Relaxed structures: WMo3Se3Te5

One point defect at a time was put into WMo3Se3Te5: Mo-on-Se antisite (site 2 of 3); Se vacancy (site 3 of 3). The perfect cell has 36 atoms. Its lattice was held, and the atoms relaxed.

A neutral Mo-on-Se antisite (site 2 of 3) in WMo3Se3Te5 (P3m1), 36-atom cell, spin-polarized, relaxed in rev-vdW-DF2 (VASP):
{"group": "P31m", "cell": {"a": 5.969, "c": 27.38}, "sites": [["Mo", "1a", 0, 0, 0.1835], ["Mo", "1a", 0, 0, 0.3636], ["Mo", "1a", 0, 0, 0.8899], ["Mo", "2b", "1/3", "2/3", 0.3626], ["Mo", "2b", "1/3", "2/3", 0.8899], ["Mo", "3c", 0, 0.6701, 0.1246], ["Se", "1a", 0, 0, 0.0642], ["Se", "2b", "1/3", "2/3", 0.0643], ["Se", "2b", "1/3", "2/3", 0.1842], ["Se", "3c", 0, 0.6666, 0.9489], ["Te", "1a", 0, 0, 0.5579], ["Te", "1a", 0, 0, 0.6939], ["Te", "2b", "1/3", "2/3", 0.558], ["Te", "2b", "1/3", "2/3", 0.6939], ["Te", "3c", 0, 0.6654, 0.4306], ["Te", "3c", 0, 0.6667, 0.8219], ["Te", "3c", 0, 0.671, 0.2951], ["W", "3c", 0, 0.6669, 0.6259]]}

A neutral Se vacancy (site 3 of 3) in WMo3Se3Te5 (P3m1), 36-atom cell, spin-polarized, relaxed in rev-vdW-DF2 (VASP):
{"group": "P31m", "cell": {"a": 5.969, "c": 27.38}, "sites": [["Mo", "1a", 0, 0, 0.1212], ["Mo", "2b", "1/3", "2/3", 0.1212], ["Mo", "3c", 0, 0.3333, 0.3665], ["Mo", "3c", 0, 0.3812, 0.888], ["Se", "2b", "1/3", "2/3", 0.9498], ["Se", "3c", 0, 0.3329, 0.0617], ["Se", "3c", 0, 0.3334, 0.1807], ["Te", "1a", 0, 0, 0.2989], ["Te", "1a", 0, 0, 0.434], ["Te", "1a", 0, 0, 0.8341], ["Te", "2b", "1/3", "2/3", 0.299], ["Te", "2b", "1/3", "2/3", 0.434], ["Te", "2b", "1/3", "2/3", 0.8157], ["Te", "3c", 0, 0.3318, 0.694], ["Te", "3c", 0, 0.3339, 0.5581], ["W", "1a", 0, 0, 0.6258], ["W", "2b", "1/3", "2/3", 0.6262]]}
